Relaxed structures: Cr3C2

In Cr3C2, one Cr atom in 18 (site 2 of 2) was replaced by Ti, Fe or Mo. All runs used one cell of 30 atoms, in which the atoms and the lattice relaxed.

Ti substituting for Cr (site 2 of 2) in Cr3C2 (Cmcm), 1 in 18, relaxed in r2SCAN:
30
Lattice="4.2396 -4.6144 0.0414 -4.2396 -4.6144 0.0414 0 0.0625 -6.8526" pbc="T T T"
Cr 0.03 -5.858 -6.318
Cr 2.796 -5.858 -6.318
Ti -2.826 -5.847 -6.319
Cr 0.008 -8.29 -5.062
C -1.398 -6.985 -5.078
C 1.413 -6.952 -5.093
Cr -1.421 -3.675 -5.104
Cr 1.413 -3.684 -5.072
C -0.015 -2.37 -5.119
Cr 0.008 -5.885 -3.895
Cr 2.818 -5.885 -3.895
Cr -2.826 -5.878 -3.817
C -1.419 -4.576 -3.383
C 1.413 -4.581 -3.36
C 0.006 -9.191 -3.342
Cr -2.826 -3.251 -2.928
Cr -0.007 -3.263 -2.912
Cr 2.833 -3.263 -2.912
Cr -1.369 -5.53 -1.69
Cr 1.413 -5.534 -1.677
C -1.419 -2.256 -1.66
C 1.413 -2.206 -1.677
Cr -0.045 -0.915 -1.731
C 0.005 -6.87 -1.618
Cr -2.826 -3.261 -0.433
Cr -0.002 -3.296 -0.423
Cr 2.828 -3.296 -0.423
C -0.035 -9.186 0.041
C -1.378 -4.572 0
C 1.413 -4.604 0.033

Ti substituting for Cr (site 2 of 2) in Cr3C2 (Cmcm), 1 in 18, relaxed in PBEsol:
30
Lattice="4.207 -4.5855 0.0411 -4.207 -4.5855 0.0411 0 0.0618 -6.8396" pbc="T T T"
Ti -2.805 -5.808 -6.314
Cr 0.025 -5.826 -6.313
Cr 2.78 -5.826 -6.313
Cr 0.009 -8.234 -5.053
C -1.385 -6.914 -5.071
C 1.402 -6.88 -5.09
Cr 1.402 -3.662 -5.063
Cr -1.411 -3.649 -5.094
C -0.017 -2.329 -5.112
Cr 0.007 -5.854 -3.871
Cr 2.797 -5.854 -3.871
Cr -2.805 -5.852 -3.811
C 1.402 -4.554 -3.352
C -4.203 -4.55 -3.38
C -1.406 -4.55 -3.38
Cr -2.805 -3.235 -2.922
Cr -0.007 -3.24 -2.911
Cr 2.812 -3.24 -2.911
Cr -1.363 -5.492 -1.687
Cr 1.402 -5.5 -1.671
C -1.406 -2.262 -1.655
C 1.402 -2.218 -1.675
Cr -0.04 -0.907 -1.728
C 0.003 -6.847 -1.614
Cr 0.002 -3.269 -0.419
Cr 2.803 -3.269 -0.419
Cr -2.805 -3.247 -0.433
C 1.402 -4.575 0.034
C -1.365 -4.544 0.001
C 4.169 -4.544 0.001

Fe substituting for Cr (site 2 of 2) in Cr3C2 (Cmcm), 1 in 18, relaxed in r2SCAN:
30
Lattice="4.2023 -4.571 -0.0245 -4.2023 -4.571 -0.0245 0 -0.0373 -6.8594" pbc="T T T"
C -4.177 -4.622 -6.871
C -1.426 -4.622 -6.871
Cr -0.003 -5.906 -6.4
Cr 2.804 -5.906 -6.4
Fe -2.802 -5.964 -6.344
Cr -0.013 -8.258 -5.209
C 1.401 -6.947 -5.17
Cr -1.388 -3.687 -5.184
Cr 1.401 -3.678 -5.184
C -1.413 -6.923 -5.135
C 0.012 -2.352 -5.11
Cr -2.802 -5.926 -3.882
Cr -0.011 -5.89 -3.95
Cr 2.813 -5.89 -3.95
C -4.194 -4.59 -3.456
C -1.409 -4.59 -3.456
C 1.401 -4.59 -3.469
Cr -2.802 -3.282 -2.981
Cr -0.008 -3.296 -2.974
Cr 2.809 -3.296 -2.974
C -0.004 -6.801 -1.754
C 1.401 -2.261 -1.803
Cr -1.424 -5.472 -1.721
Cr 1.401 -5.482 -1.74
C -1.397 -2.231 -1.73
Cr 0.023 -0.901 -1.696
Cr 0.001 -3.263 -0.547
Cr 2.8 -3.263 -0.547
Cr -2.802 -3.246 -0.523
C 1.401 -4.574 -0.029

Fe substituting for Cr (site 2 of 2) in Cr3C2 (Cmcm), 1 in 18, relaxed in PBEsol:
30
Lattice="4.1704 -4.5408 -0.0268 -4.1704 -4.5408 -0.0268 0 -0.0406 -6.8511" pbc="T T T"
C -4.144 -4.596 -6.865
C -1.417 -4.596 -6.865
Cr -0.004 -5.873 -6.398
Cr 2.784 -5.873 -6.398
Fe -2.78 -5.924 -6.343
Cr -0.01 -8.209 -5.205
C 1.39 -6.878 -5.16
Cr -1.38 -3.668 -5.179
Cr 1.39 -3.657 -5.179
C -1.399 -6.86 -5.131
C 0.009 -2.319 -5.104
Cr -2.78 -5.882 -3.889
Cr -0.01 -5.854 -3.943
Cr 2.79 -5.854 -3.943
C -4.162 -4.56 -3.452
C -1.398 -4.56 -3.452
C 1.39 -4.561 -3.467
Cr -2.78 -3.258 -2.98
Cr -0.007 -3.272 -2.976
Cr 2.787 -3.272 -2.976
C -0.004 -6.78 -1.761
C 1.39 -2.275 -1.807
Cr -1.414 -5.438 -1.724
Cr 1.39 -5.445 -1.741
C -1.386 -2.239 -1.734
Cr 0.024 -0.897 -1.697
Cr -2.78 -3.226 -0.52
Cr 0.001 -3.24 -0.538
Cr 2.779 -3.24 -0.538
C 1.39 -4.543 -0.032

Fe substituting for Cr (site 2 of 2) in Cr3C2 (Cmcm), 1 in 18, relaxed in HSE06:
30
Lattice="4.1509 -4.55 -0.0388 -4.1509 -4.55 -0.0388 0 -0.0589 -6.7876" pbc="T T T"
C -4.112 -4.616 -6.818
C -1.423 -4.616 -6.818
C 1.384 -4.612 -6.817
Fe -2.767 -5.975 -6.253
Cr -0.009 -5.905 -6.325
Cr 2.777 -5.905 -6.325
Cr -0.003 -8.238 -5.192
C 1.384 -6.911 -5.158
Cr -1.38 -3.688 -5.153
C -1.396 -6.907 -5.095
Cr 1.384 -3.689 -5.148
C 0.012 -2.357 -5.056
Cr -0.009 -5.884 -3.879
Cr 2.776 -5.884 -3.879
Cr -2.767 -5.917 -3.81
C -4.142 -4.583 -3.437
C -1.393 -4.583 -3.437
C 1.384 -4.588 -3.445
Cr -2.767 -3.275 -3.008
Cr -0.007 -3.286 -3.003
Cr 2.775 -3.286 -3.003
C -0.007 -6.782 -1.776
C 1.384 -2.276 -1.773
Cr -1.414 -5.453 -1.706
Cr 1.384 -5.459 -1.719
C -1.376 -2.232 -1.737
Cr 0.03 -0.903 -1.667
Cr -2.767 -3.194 -0.568
Cr -0.001 -3.232 -0.576
Cr 2.768 -3.232 -0.576

Mo substituting for Cr (site 2 of 2) in Cr3C2 (Cmcm), 1 in 18, relaxed in r2SCAN:
30
Lattice="4.2382 -4.6127 -0.0087 -4.2382 -4.6127 -0.0087 0 -0.0133 -6.8795" pbc="T T T"
Mo -2.825 -5.948 -6.393
Cr 0.018 -5.949 -6.38
Cr 2.808 -5.949 -6.38
Cr 0.009 -8.321 -5.179
C 1.413 -6.986 -5.176
Cr -1.421 -3.708 -5.17
Cr 1.413 -3.729 -5.168
C -1.392 -7.017 -5.082
C -0.021 -2.404 -5.073
Cr -2.825 -5.929 -3.861
Cr 0.014 -5.938 -3.917
Cr 2.812 -5.938 -3.917
C -0.001 -9.229 -3.457
C -1.412 -4.616 -3.449
C 1.413 -4.619 -3.444
Cr -2.825 -3.292 -2.984
Cr -0.007 -3.309 -2.986
Cr 2.832 -3.309 -2.986
C 0.011 -6.872 -1.753
C 1.413 -2.229 -1.777
Cr -1.376 -5.537 -1.736
Cr 1.413 -5.533 -1.726
C -1.423 -2.26 -1.744
Cr -0.036 -0.924 -1.728
Cr -2.825 -3.263 -0.507
Cr 0.005 -3.305 -0.545
Cr 2.82 -3.305 -0.545
C -1.369 -4.569 -0.036
C 1.413 -4.616 -0.01
C 4.194 -4.569 -0.036

Mo substituting for Cr (site 2 of 2) in Cr3C2 (Cmcm), 1 in 18, relaxed in PBEsol:
30
Lattice="4.2066 -4.5839 -0.0083 -4.2066 -4.5839 -0.0083 0 -0.0126 -6.8672" pbc="T T T"
Mo -2.804 -5.91 -6.384
Cr 0.014 -5.915 -6.375
Cr 2.79 -5.915 -6.375
Cr 0.007 -8.268 -5.171
C 1.402 -6.918 -5.165
Cr -1.41 -3.684 -5.163
Cr 1.402 -3.707 -5.158
C -1.382 -6.949 -5.066
C -0.02 -2.365 -5.058
Cr -2.804 -5.897 -3.855
Cr 0.015 -5.901 -3.907
Cr 2.789 -5.901 -3.907
C -1.4 -4.588 -3.445
C 1.402 -4.588 -3.434
C 4.204 -4.588 -3.445
Cr -2.804 -3.274 -2.977
Cr -0.008 -3.284 -2.984
Cr 2.812 -3.284 -2.984
C 0.009 -6.853 -1.751
C 1.402 -2.234 -1.771
Cr -1.366 -5.499 -1.734
Cr 1.402 -5.5 -1.721
C -1.412 -2.269 -1.742
Cr -0.036 -0.915 -1.725
Cr 0.008 -3.281 -0.54
Cr 2.797 -3.281 -0.54
Cr -2.804 -3.246 -0.501
C 1.402 -4.589 -0.01
C -1.357 -4.542 -0.036
C 4.161 -4.542 -0.036

Mo substituting for Cr (site 2 of 2) in Cr3C2 (Cmcm), 1 in 18, relaxed in HSE06:
30
Lattice="4.1876 -4.5921 -0.0285 -4.1876 -4.5921 -0.0285 0 -0.0428 -6.8118" pbc="T T T"
C 1.396 -4.643 -6.838
Mo -2.792 -5.96 -6.339
Cr 0.021 -5.966 -6.305
Cr 2.771 -5.966 -6.305
Cr 0.004 -8.299 -5.18
C 1.396 -6.971 -5.151
Cr -1.4 -3.707 -5.152
C -1.37 -6.985 -5.055
Cr 1.396 -3.722 -5.147
C -0.026 -2.393 -5.027
Cr -2.792 -5.922 -3.792
Cr 0.009 -5.931 -3.843
Cr 2.783 -5.931 -3.843
C 0.002 -9.2 -3.47
C -1.398 -4.608 -3.441
C 1.396 -4.614 -3.436
Cr -2.792 -3.284 -3.032
Cr -0.007 -3.314 -3.015
Cr 2.799 -3.314 -3.015
C 0.016 -6.864 -1.771
Cr -1.351 -5.519 -1.733
Cr 1.396 -5.519 -1.717
C -1.411 -2.272 -1.743
C 1.396 -2.23 -1.747
Cr -0.045 -0.927 -1.704
Cr 0.003 -3.285 -0.597
Cr 2.789 -3.285 -0.597
Cr -2.792 -3.245 -0.546
C -1.35 -4.549 -0.056
C 4.141 -4.549 -0.056
